Relaxed structures: Pb2Si4C3Ge3

In Pb2Si4C3Ge3, every Pb atom was replaced by Hf or Ta. Each began in the structure of Pb2Si4C3Ge3, and the atoms and the lattice relaxed within its symmetry.

Hf2Si4C3Ge3 (P3m1), unstable to distortion according to a learned potential, relaxed in rev-vdW-DF2 (Quantum ESPRESSO):
{"group": "P3m1", "cell": {"a": 3.352, "c": 20.02}, "sites": [["C", "1a", 0, 0, 0.1437], ["C", "1a", 0, 0, 0.8048], ["C", "1c", "2/3", "1/3", 0.2681], ["Ge", "1a", 0, 0, 0.4158], ["Ge", "1c", "2/3", "1/3", 0.5976], ["Ge", "1c", "2/3", "1/3", 0.9809], ["Hf", "1a", 0, 0, 0.701], ["Hf", "1c", "2/3", "1/3", 0.8436], ["Si", "1a", 0, 0, 0.0475], ["Si", "1a", 0, 0, 0.2961], ["Si", "1c", "2/3", "1/3", 0.1716], ["Si", "1c", "2/3", "1/3", 0.4793]]}

Ta2Si4C3Ge3 (P3m1), unstable to distortion according to a learned potential, relaxed in rev-vdW-DF2 (Quantum ESPRESSO):
{"group": "P3m1", "cell": {"a": 3.318, "c": 19.55}, "sites": [["C", "1a", 0, 0, 0.1403], ["C", "1a", 0, 0, 0.807], ["C", "1c", "2/3", "1/3", 0.2678], ["Ge", "1a", 0, 0, 0.419], ["Ge", "1c", "2/3", "1/3", 0.6057], ["Ge", "1c", "2/3", "1/3", 0.9746], ["Si", "1a", 0, 0, 0.0423], ["Si", "1a", 0, 0, 0.2969], ["Si", "1c", "2/3", "1/3", 0.1694], ["Si", "1c", "2/3", "1/3", 0.4854], ["Ta", "1a", 0, 0, 0.7019], ["Ta", "1c", "2/3", "1/3", 0.8398]]}
